LaBiLu2O6 (Pm)

LaBiLu2O6 was built from LaYSc2O6 (Pm; itself made from La2O3 by substitution) by replacing Sc by Lu, then replacing Y by Bi.

How was it computed?
The geometry is from PBE (VASP, 520 eV cutoff) under symmetry constraints. Single-point runs followed with the hybrid HSE06@PBE (GPAW). Values from the machine-learned potential CHGNet 0.3.0 follow a separate relaxation.

Computing times, on virtual CPUs of a shared server
Method | k-points | One run
PBE (VASP) | 5×7×4 | not given
SCAN (VASP) | 5×7×4 | not given
HSE06@PBE (GPAW) | 3×4×2 | 6.5 min on 4 CPUs
CHGNet 0.3.0 | n/a | under 1 s on 1 CPU
One run is the wall time to compute the 10-atom cell from scratch, at fixed geometry with those k-points, plus any analysis of its bands, orbitals and charges, which differs between methods.

A machine-learned potential finds that this structure, once disturbed, distorts and gains at least 15 meV per atom. The HSE06@PBE k-mesh misses a band edge, which was reached by a step of 0.10 eV along the PBE bands. Spin-orbit coupling is left out of the properties listed below, though the crystal holds Bi.

What does the calculation predict?
Property | Method and value
Band gap (eV) | PBE gives 3.11, HSE06@PBE gives 4.24
Formation energy (eV/atom) | PBE gives −2.836
Volume per atom (Å³) | PBE gives 14.78, CHGNet 0.3.0 gives 14.72
Harmonic-mean hole mass (m_e) | PBE gives 1.78

In PBE the gap is indirect; the valence edge is mainly O p; the conduction edge is mainly Bi p and O p.

What is known of its stability?
At 0 K, CHGNet 0.3.0 finds it unstable, with imaginary vibration at the zone centre (down to 42i cm⁻¹).

Where are the atoms?
The crystal is monoclinic (Pm). Its primitive cell in extended XYZ format, in Å:
10
Lattice="5.9944 0 0.1383 0 -3.81 0 -0.0309 0 -6.4741" pbc="T T T"
O 3.807 0 -5.348
O 2.131 -1.905 -4.401
O 5.944 -1.905 -6.321
O 3.92 -1.905 -1.977
O 2.154 0 -0.928
O 0.12 0 -3.236
Lu 1.489 0 -5.319
Lu 4.365 0 -0.988
Bi 4.5 -1.905 -4.299
La 1.372 -1.905 -2.099